Relaxed structures: Al2B6N5P3

In Al2B6N5P3, every Al atom was replaced by Ga or In. Each began in the structure of Al2B6N5P3, and the atoms and the lattice relaxed within its symmetry.

Ga2B6N5P3 (P3m1), unstable to distortion according to a learned potential, relaxed in PBEsol (VASP):
{"group": "P3m1", "cell": {"a": 2.962, "c": 19.851}, "sites": [["B", "1a", 0, 0, 0.02], ["B", "1a", 0, 0, 0.2295], ["B", "1a", 0, 0, 0.4726], ["B", "1c", "2/3", "1/3", 0.1233], ["B", "1c", "2/3", "1/3", 0.3672], ["B", "1c", "2/3", "1/3", 0.8821], ["Ga", "1a", 0, 0, 0.7652], ["Ga", "1c", "2/3", "1/3", 0.6294], ["N", "1a", 0, 0, 0.1496], ["N", "1a", 0, 0, 0.3925], ["N", "1a", 0, 0, 0.6686], ["N", "1c", "2/3", "1/3", 0.0453], ["N", "1c", "2/3", "1/3", 0.8035], ["P", "1a", 0, 0, 0.9213], ["P", "1c", "2/3", "1/3", 0.2684], ["P", "1c", "2/3", "1/3", 0.5116]]}

In2B6N5P3 (P3m1), unstable to distortion according to a learned potential, relaxed in PBEsol (VASP):
{"group": "P3m1", "cell": {"a": 3.027, "c": 20.796}, "sites": [["B", "1a", 0, 0, 0.0273], ["B", "1a", 0, 0, 0.2274], ["B", "1a", 0, 0, 0.4588], ["B", "1c", "2/3", "1/3", 0.1256], ["B", "1c", "2/3", "1/3", 0.3581], ["B", "1c", "2/3", "1/3", 0.8949], ["In", "1a", 0, 0, 0.7699], ["In", "1c", "2/3", "1/3", 0.6173], ["N", "1a", 0, 0, 0.1511], ["N", "1a", 0, 0, 0.3823], ["N", "1a", 0, 0, 0.6705], ["N", "1c", "2/3", "1/3", 0.0517], ["N", "1c", "2/3", "1/3", 0.8232], ["P", "1a", 0, 0, 0.9334], ["P", "1c", "2/3", "1/3", 0.2639], ["P", "1c", "2/3", "1/3", 0.4947]]}

Ga2B6N5P3 (P3m1), held on the lattice of Al2B6N5P3, relaxed in r2SCAN (VASP):
{"group": "P3m1", "cell": {"a": 2.953, "c": 19.712}, "sites": [["B", "1a", 0, 0, 0.0196], ["B", "1a", 0, 0, 0.23], ["B", "1a", 0, 0, 0.4732], ["B", "1c", "2/3", "1/3", 0.1231], ["B", "1c", "2/3", "1/3", 0.367], ["B", "1c", "2/3", "1/3", 0.8824], ["Ga", "1a", 0, 0, 0.7651], ["Ga", "1c", "2/3", "1/3", 0.6291], ["N", "1a", 0, 0, 0.1497], ["N", "1a", 0, 0, 0.3926], ["N", "1a", 0, 0, 0.6685], ["N", "1c", "2/3", "1/3", 0.0452], ["N", "1c", "2/3", "1/3", 0.8034], ["P", "1a", 0, 0, 0.9211], ["P", "1c", "2/3", "1/3", 0.2685], ["P", "1c", "2/3", "1/3", 0.5117]]}

Ga2B6N5P3 (P3m1), held on the lattice of Al2B6N5P3, relaxed in PBEsol (VASP):
{"group": "P3m1", "cell": {"a": 2.943, "c": 19.726}, "sites": [["B", "1a", 0, 0, 0.0202], ["B", "1a", 0, 0, 0.2295], ["B", "1a", 0, 0, 0.4726], ["B", "1c", "2/3", "1/3", 0.1234], ["B", "1c", "2/3", "1/3", 0.3674], ["B", "1c", "2/3", "1/3", 0.8821], ["Ga", "1a", 0, 0, 0.7649], ["Ga", "1c", "2/3", "1/3", 0.629], ["N", "1a", 0, 0, 0.1495], ["N", "1a", 0, 0, 0.3924], ["N", "1a", 0, 0, 0.6685], ["N", "1c", "2/3", "1/3", 0.0452], ["N", "1c", "2/3", "1/3", 0.8035], ["P", "1a", 0, 0, 0.9215], ["P", "1c", "2/3", "1/3", 0.2686], ["P", "1c", "2/3", "1/3", 0.5117]]}
